Relaxed structures: BiNbO4

In BiNbO4, one Bi atom in 4 (7-fold site) was replaced by Fe, Cu or In. All runs used one cell of 24 atoms, in which the atoms and the lattice relaxed.

Fe substituting for Bi (7-fold site) in BiNbO4 (P-1), 1 in 4, spin-polarized, relaxed in HSE06:
24
Lattice="5.4167 -0.2872 0.1581 -0.024 7.6307 0.0333 0.1525 1.7629 7.8678" pbc="T T T"
O 4.303 2.417 0.443
Bi 1.228 1.478 1.049
O 2.991 6.224 1.281
Nb 1.357 5.342 1.446
O 0.345 7.111 1.387
O 2.227 3.611 1.866
O 2.76 1.101 2.474
O 5.02 4.341 2.497
Nb 3.859 2.907 2.706
O 5.24 1.562 2.836
Bi 4.019 7.072 3.043
O 1.883 5.897 3.624
O 3.23 2.947 4.475
O 0.572 7.963 5.172
Fe 1.898 1.79 5.39
Nb 1.547 6.24 5.375
O 3.026 7.738 5.394
O 5.35 4.985 5.643
O 0.191 2.625 6.243
O 2.722 5.016 6.273
Nb 4.166 3.798 6.586
O 2.951 2.233 6.955
Bi 4.491 8.093 6.978
O 1.165 6.786 7.572

Fe substituting for Bi (7-fold site) in BiNbO4 (P-1), 1 in 4, spin-polarized, relaxed in PBEsol:
24
Lattice="5.3848 -0.2807 0.1166 -0.0146 7.6342 0.0253 0.0982 1.7566 7.6863" pbc="T T T"
O 4.322 2.442 0.419
Bi 1.243 1.491 0.92
O 3.006 6.19 1.198
O 0.334 7.12 1.299
Nb 1.359 5.329 1.43
O 2.207 3.588 1.759
O 2.765 1.095 2.399
O 4.995 4.376 2.429
Nb 3.873 2.888 2.6
O 5.254 1.573 2.786
Bi 4.05 7.088 3.018
O 1.86 5.868 3.493
O 3.211 2.956 4.391
O 0.511 7.989 4.972
Fe 1.849 1.781 5.225
Nb 1.474 6.247 5.26
O 2.955 7.696 5.275
O 5.16 5.067 5.381
O 0.189 2.675 6.104
O 2.55 4.955 6.178
Nb 4.1 3.797 6.35
O 2.874 2.224 6.824
Bi 4.469 8.102 6.884
O 1.012 6.784 7.345

Fe substituting for Bi (7-fold site) in BiNbO4 (P-1), 1 in 4, spin-polarized, relaxed in r2SCAN:
24
Lattice="5.4117 -0.2859 0.1343 -0.0219 7.6421 0.0395 0.1208 1.7723 7.7984" pbc="T T T"
O 4.324 2.43 0.433
Bi 1.247 1.489 0.993
O 3.008 6.227 1.254
Nb 1.365 5.348 1.445
O 0.342 7.134 1.358
O 2.225 3.608 1.823
O 2.773 1.097 2.45
O 5.018 4.376 2.472
Nb 3.879 2.906 2.669
O 5.272 1.578 2.824
Bi 4.05 7.086 3.046
O 1.877 5.885 3.576
O 3.225 2.963 4.45
O 0.531 7.992 5.09
Fe 1.863 1.796 5.316
Nb 1.506 6.254 5.334
O 2.988 7.73 5.35
O 5.236 5.053 5.52
O 0.18 2.656 6.187
O 2.608 4.979 6.258
Nb 4.133 3.809 6.487
O 2.911 2.226 6.905
Bi 4.471 8.108 6.948
O 1.096 6.81 7.481

Fe substituting for Bi (7-fold site) in BiNbO4 (P-1), 1 in 4, spin-polarized, relaxed in r2SCAN+rVV10:
24
Lattice="5.3821 -0.2823 0.1162 -0.0182 7.6159 0.0439 0.0972 1.7711 7.71" pbc="T T T"
O 4.319 2.426 0.422
Bi 1.261 1.489 0.944
O 3.005 6.206 1.231
O 0.339 7.121 1.332
Nb 1.366 5.328 1.442
O 2.215 3.591 1.78
O 2.771 1.09 2.425
O 4.989 4.387 2.442
Nb 3.882 2.891 2.622
O 5.277 1.589 2.804
Bi 4.058 7.061 3.04
O 1.866 5.844 3.532
O 3.202 2.968 4.399
O 0.493 7.974 5.002
Fe 1.823 1.791 5.222
Nb 1.471 6.236 5.285
O 2.942 7.688 5.294
O 5.13 5.085 5.407
O 0.171 2.669 6.107
O 2.514 4.928 6.221
Nb 4.093 3.802 6.379
O 2.872 2.214 6.828
Bi 4.432 8.085 6.898
O 1.042 6.797 7.384

Cu substituting for Bi (7-fold site) in BiNbO4 (P-1), 1 in 4, relaxed in HSE06:
24
Lattice="5.4707 -0.2893 0.0327 -0.0242 7.6128 -0.053 -0.0268 1.6746 7.8866" pbc="T T T"
O 4.299 2.305 0.234
Bi 1.197 1.489 1.009
O 2.964 6.403 1.073
O 0.293 7.124 1.301
Nb 1.352 5.342 1.372
O 2.288 3.701 1.766
O 5.094 4.369 2.088
O 2.784 1.208 2.422
Nb 3.935 2.941 2.56
O 5.298 1.537 2.687
Bi 4.066 7.163 2.808
O 1.783 5.888 3.488
O 3.684 3.248 4.288
O 0.225 7.636 5.148
Nb 1.494 6.043 5.276
O 2.649 7.853 5.426
O 0.238 4.76 5.639
Cu 1.312 1.371 5.826
O 3.11 5.329 6.028
Nb 4.029 3.601 6.376
O 5.214 1.882 6.491
O 2.458 2.523 6.628
Bi 4.196 7.575 6.972
O 1.076 6.685 7.491

Cu substituting for Bi (7-fold site) in BiNbO4 (P-1), 1 in 4, relaxed in PBEsol:
24
Lattice="5.454 -0.2772 0.016 -0.0066 7.6158 -0.1109 -0.0492 1.6144 7.7291" pbc="T T T"
O 4.35 2.332 0.259
Bi 1.15 1.475 0.924
O 2.939 6.379 0.97
O 0.252 7.099 1.196
Nb 1.341 5.321 1.322
O 2.249 3.646 1.628
O 5.051 4.404 2.036
O 2.762 1.196 2.357
Nb 3.916 2.918 2.455
O 5.279 1.548 2.689
Bi 4.049 7.162 2.767
O 1.838 5.835 3.341
O 3.582 3.27 4.2
O 0.238 7.597 4.899
Nb 1.5 6.011 5.155
O 2.677 7.813 5.215
O 0.248 4.686 5.456
Cu 1.314 1.338 5.668
O 3.131 5.34 5.944
Nb 4.03 3.558 6.199
O 5.215 1.882 6.33
O 2.45 2.478 6.526
Bi 4.222 7.53 6.833
O 0.994 6.62 7.241

Cu substituting for Bi (7-fold site) in BiNbO4 (P-1), 1 in 4, relaxed in r2SCAN:
24
Lattice="5.4743 -0.2846 0.0294 -0.0171 7.6207 -0.0597 -0.0301 1.6689 7.833" pbc="T T T"
O 4.323 2.314 0.263
Bi 1.189 1.494 0.98
O 2.965 6.411 1.041
O 0.28 7.133 1.272
Nb 1.353 5.347 1.36
O 2.278 3.687 1.723
O 5.084 4.4 2.086
O 2.781 1.202 2.413
Nb 3.937 2.938 2.538
O 5.31 1.551 2.712
Bi 4.075 7.168 2.819
O 1.819 5.883 3.435
O 3.63 3.267 4.277
O 0.235 7.64 5.054
Nb 1.502 6.047 5.24
O 2.677 7.864 5.353
O 0.25 4.734 5.574
Cu 1.319 1.375 5.763
O 3.134 5.355 6.011
Nb 4.041 3.593 6.325
O 5.223 1.892 6.437
O 2.455 2.514 6.616
Bi 4.211 7.57 6.94
O 1.056 6.681 7.401

Cu substituting for Bi (7-fold site) in BiNbO4 (P-1), 1 in 4, relaxed in r2SCAN+rVV10:
24
Lattice="5.4523 -0.2794 0.0277 -0.0116 7.5864 -0.0598 -0.0308 1.6608 7.7574" pbc="T T T"
O 4.314 2.304 0.283
Bi 1.184 1.496 0.959
O 2.95 6.399 1.015
O 0.272 7.108 1.25
Nb 1.35 5.332 1.351
O 2.263 3.666 1.687
O 5.052 4.405 2.069
O 2.764 1.197 2.405
Nb 3.922 2.924 2.513
O 5.298 1.557 2.721
Bi 4.066 7.137 2.822
O 1.833 5.848 3.387
O 3.576 3.276 4.247
O 0.241 7.599 4.968
Nb 1.503 6.015 5.196
O 2.686 7.832 5.276
O 0.264 4.686 5.508
Cu 1.317 1.369 5.683
O 3.142 5.347 5.973
Nb 4.031 3.565 6.262
O 5.204 1.884 6.363
O 2.442 2.494 6.567
Bi 4.199 7.522 6.891
O 1.045 6.651 7.307

In substituting for Bi (7-fold site) in BiNbO4 (P-1), 1 in 4, relaxed in HSE06:
24
Lattice="5.4385 -0.0372 -0.0381 0.3278 7.5968 -0.0862 -0.051 1.6349 7.6564" pbc="T T T"
O 4.767 2.538 0.376
Bi 1.455 1.063 0.889
O 2.773 6.603 0.948
Nb 1.404 5.217 1.281
O 0.306 7.076 1.328
O 2.524 3.785 1.567
O 5.127 4.634 2.066
O 3.236 1.27 2.28
Nb 4.216 2.946 2.501
Bi 4.193 6.831 2.753
O 0.391 2.171 3.07
O 1.861 5.804 3.357
O 3.475 3.278 4.174
O 5.453 7.236 4.738
In 1.547 2.36 4.848
O 2.634 7.947 5.035
Nb 1.56 6.224 5.101
O 0.555 4.48 5.39
O 3.268 5.472 5.924
O 5.378 2.127 6.197
Nb 4.308 3.935 6.282
Bi 4.367 8.04 6.5
O 2.831 2.661 6.631
O 0.956 6.637 7.148

In substituting for Bi (7-fold site) in BiNbO4 (P-1), 1 in 4, relaxed in PBEsol:
24
Lattice="5.4329 -0.0258 -0.0436 0.3431 7.5897 -0.1169 -0.056 1.6016 7.5712" pbc="T T T"
O 4.807 2.551 0.383
Bi 1.385 1.081 0.851
O 2.764 6.558 0.853
O 5.709 7.02 1.206
Nb 1.398 5.192 1.256
O 2.516 3.727 1.507
O 5.11 4.647 2.046
O 3.216 1.264 2.268
Nb 4.206 2.925 2.439
Bi 4.156 6.807 2.735
O 0.411 2.13 3.003
O 1.889 5.763 3.268
O 3.503 3.299 4.153
O 5.456 7.252 4.616
In 1.57 2.357 4.773
O 2.642 7.921 4.935
Nb 1.561 6.235 5.035
O 0.571 4.436 5.273
O 3.279 5.491 5.874
O 0.016 2.151 6.232
Nb 4.324 3.94 6.166
Bi 4.374 8.052 6.478
O 2.879 2.627 6.563
O 0.899 6.56 7.017

In substituting for Bi (7-fold site) in BiNbO4 (P-1), 1 in 4, relaxed in r2SCAN:
24
Lattice="5.4523 -0.0327 -0.0396 0.3349 7.6015 -0.0927 -0.052 1.6292 7.6421" pbc="T T T"
O 4.802 2.544 0.387
Bi 1.433 1.079 0.888
O 2.777 6.592 0.915
Nb 1.409 5.212 1.273
O 0.293 7.08 1.308
O 2.526 3.755 1.544
O 5.134 4.645 2.064
O 3.234 1.265 2.293
Nb 4.227 2.941 2.489
Bi 4.197 6.828 2.765
O 0.404 2.15 3.053
O 1.875 5.794 3.329
O 3.494 3.298 4.18
O 5.468 7.26 4.703
In 1.56 2.376 4.834
O 2.644 7.956 5.01
Nb 1.568 6.245 5.088
O 0.569 4.462 5.354
O 3.285 5.494 5.923
O 5.422 2.126 6.211
Nb 4.33 3.945 6.257
Bi 4.382 8.058 6.515
O 2.858 2.656 6.623
O 0.93 6.617 7.112

In substituting for Bi (7-fold site) in BiNbO4 (P-1), 1 in 4, relaxed in r2SCAN+rVV10:
24
Lattice="5.4406 -0.0293 -0.0416 0.3387 7.5664 -0.0958 -0.0541 1.6179 7.5868" pbc="T T T"
O 4.803 2.533 0.39
Bi 1.409 1.082 0.872
O 2.768 6.55 0.887
O 5.719 7.015 1.244
Nb 1.407 5.181 1.267
O 2.513 3.711 1.517
O 5.116 4.626 2.045
O 3.219 1.251 2.292
Nb 4.216 2.918 2.461
Bi 4.182 6.787 2.763
O 0.408 2.124 3.022
O 1.872 5.756 3.292
O 3.495 3.3 4.159
O 5.465 7.256 4.648
In 1.563 2.372 4.791
O 2.647 7.922 4.959
Nb 1.565 6.234 5.054
O 0.573 4.434 5.294
O 3.286 5.49 5.889
O -0.004 2.148 6.231
Nb 4.326 3.934 6.196
Bi 4.376 8.031 6.496
O 2.868 2.638 6.577
O 0.908 6.568 7.047
